Magnetic moments of LiFeZrO4 (Imma)

The starting structure is that of LiCrTiO4 (Imma), with Cr replaced by Fe, and Ti replaced by Zr.

Method
VASP relaxed the atoms and the lattice in PBE+U, with PBE PAW potentials (Li_sv, O, Fe_pv, Zr_sv), a 520 eV cutoff, Gaussian smearing of 0.05 eV, U = 5.3 eV on Fe d and 5×5×5 k-points along the computed cell's own vectors. r2SCAN was run once at that geometry, with no U, from the same starting spins. The spins are collinear and spin–orbit coupling is left out, so no moment has an orbital part. An atom's moment is the part within a sphere round it, so the atoms' moments needn't add up to the cell's. In a test, such moments on V to Ni lay typically 0.2 to 0.4 μB from measured ordered moments. In a test, a search of spin orders like the one below ended with antiparallel spins for three in four known antiferromagnets, and with parallel ones for seven in eight ferromagnets.

Computing times, on virtual CPUs of a shared Intel Xeon server
Method | k-points | Work | Runs | Total CPU time
PBE+U (VASP) | 5×5×5 | 1 cell of 14 atoms, relaxed | 7 | 2.2 h
r2SCAN (VASP) | 5×5×5 | 1 cell of 14 atoms, fixed geometry | 1 | 31 min
A total includes any relaxation, mostly from another method's geometry, and further runs for band edges, spin states, other properties or references, whose cells and meshes can differ.

The PBE+U formation energy is against the pure elements, each relaxed by the same method but with no U on Fe. It includes the fitted corrections of Wang et al. (2021) that the Materials Project uses: −0.687 eV for each O and −2.256 eV for each Fe. In a test on known compounds, such values lay typically 0.05 eV per atom from measured enthalpies, and over 0.18 in one case of ten. It doesn't show whether the crystal is stable against other compounds.

Results
Property | Method and value
Net spin moment of the 14-atom cell | PBE+U gives 0.00 μB, r2SCAN gives 0.00 μB
Formation energy | PBE+U gives −2.729 eV/atom
Volume | PBE+U gives 12.08 Å³ per atom

In PBE+U the state given has antiparallel spins that cancel, and a gap at the computed k-points. Its spins started with sizes of 5 μB on Fe. The crystal was first relaxed from a start with parallel spins, and two other patterns of signs were then tried at that geometry. The lower lay 5 meV per atom of Fe below the first state, so it was relaxed in its turn and is the one given. The first had parallel spins, with a net moment of 10.00 μB for this cell. So small a difference leaves the true order open. The relaxation kept the symmetry of the atoms and their starting spins. Any distortions of under 0.02 Å were then averaged out.

Structure
The crystal is orthorhombic (Imma). Its 14-atom cell in JSON:
{"lattice_angstrom": [[-3.2075, 3.0193, 4.3659], [3.2075, -3.0193, 4.3659], [3.2075, 3.0193, -4.3659]], "species": ["Li", "Li", "O", "O", "O", "O", "O", "O", "O", "O", "Fe", "Fe", "Zr", "Zr"], "fractional": [[0.8763, 0.1263, 0.75], [0.1237, 0.8737, 0.25], [0.2804, 0.2594, 0.021], [0.7384, 0.2594, 0.479], [0.2616, 0.7406, 0.521], [0.7196, 0.7406, 0.979], [0.7396, 0.2731, 0.0335], [0.7396, 0.7061, 0.4665], [0.2604, 0.7269, 0.9665], [0.2604, 0.2939, 0.5335], [0.5, 0.5, 0.0], [0.0, 0.5, 0.5], [0.5, 0.5, 0.5], [0.5, 0.0, 0.0]]}

Spin moments in μB, in the same order of atoms:
PBE+U: 0.00 0.00 0.08 −0.08 −0.08 0.08 0.00 0.00 0.00 0.00 4.27 −4.27 0.00 0.00
r2SCAN: 0.00 0.00 0.10 −0.10 −0.10 0.10 0.00 0.00 0.00 0.00 4.10 −4.10 0.00 0.00